Tetragonal CrSO6 from first principles

This crystal was derived from WMoO6 (P4mm; itself made from WO3 by substitution) by replacing W by Cr, then replacing Mo by S.

Method
We optimised the atoms and lattice with plane-wave PBEsol in VASP, keeping the symmetry. For comparison we relaxed it with the machine-learned potential PET-OMat-S.

Computing times, on virtual CPUs of a shared server
Method | k-points | One run
PBEsol (VASP) | 8×8×10 | 2.8 min on 2 CPUs
PET-OMat-S | n/a | under 1 s on 1 CPU
One run is the wall time to compute the 8-atom cell from scratch, at fixed geometry with those k-points, plus any analysis of its bands, orbitals and charges, which differs between methods.

A machine-learned potential finds that this structure, once disturbed, distorts and gains at least 387 meV per atom. The properties listed below are for a state with no moment on Cr. The formation energy's elemental references include the S8 molecule.

Properties
Formation energy (eV/atom): PBEsol gives −1.058
Volume per atom (Å³): PBEsol gives 12.34, PET-OMat-S gives 13.74

It has no band gap in PBEsol.

Stability
At 0 K, PET-OMat-S finds it unstable, with imaginary vibration at the zone centre (down to 245i cm⁻¹).

Structure
The crystal is tetragonal, P4mm (No. 99), with a = 4.647 Å, c = 4.571 Å. Its sites are O 1b (1/2, 1/2, 0.581), 1a (0, 0, 0.434), 4d (0.267, 0.267, 0.999); S 1b (1/2, 1/2, 0.895); Cr 1a (0, 0, 0.092). Cr has 5 O at 1.56 to 1.80 Å; S has 5 O at 1.43 to 1.61 Å.